Computed properties of Cu3Ga3Se4Te2 (Cm)

Cu3Ga3Se4Te2 was built from In3Ga3Se4Te2 (Cm; itself made from InSe by substitution) by replacing In by Cu.

Method
The geometry is from r2SCAN+D3(BJ) (500 eV cutoff) under symmetry constraints. Values from rVV10 follow a separate relaxation.

Computing times, on virtual CPUs of a shared Intel Xeon server
Method | k-points | One run
r2SCAN+D3(BJ) | 8×8×8 | 4.6 min on 16 CPUs
rVV10 | 8×8×8 | 3.4 min on 16 CPUs
HSE06+D3(BJ) | 5×5×5 | 5.3 min on 8 CPUs
One run is the wall time to compute the 12-atom cell from scratch, at fixed geometry with those k-points, plus any analysis of its bands, orbitals and charges, which differs between methods.

An atom moved by 1.3 Å as the cell relaxed, so its bonds may not be those that it was built with. The cell's proportions changed by 29% as it relaxed. The density of states is a broadened average over interpolated bands, and can be 20% or more from the value at the Fermi level itself.

Structure
The crystal is monoclinic (Cm). Its primitive cell in fractional coordinates:
a, b, c = 3.951, 8.26, 10.197 Å; α, β, γ = 66.43°, 101.17°, 103.84°
Ga 0.537 0.7027 0.3713
Ga 0.6857 0.0137 0.3577
Ga 0.348 0.966 0.7299
Se 0.8312 0.0859 0.5766
Se 0.5336 0.4648 0.6025
Se 0.5016 0.0884 0.9148
Se 0.2551 0.6451 0.8651
Cu 0.8352 0.7023 0.9682
Cu 0.0114 0.974 0.0488
Cu 0.1082 0.5271 0.6893
Te 0.195 0.19 0.2001
Te 0.9272 0.6208 0.2335

Properties
Method | Formation energy (eV/atom) | Volume per atom (Å³) | Density of states within 0.4 eV of E_F (states/eV per atom)
r2SCAN+D3(BJ) | −0.272 | 24.53 | 0.45
rVV10 | −0.211 | 25.82 | 0.50

It has no band gap in r2SCAN+D3(BJ), and the states at the Fermi level are mainly Se p, Cu d and Te p.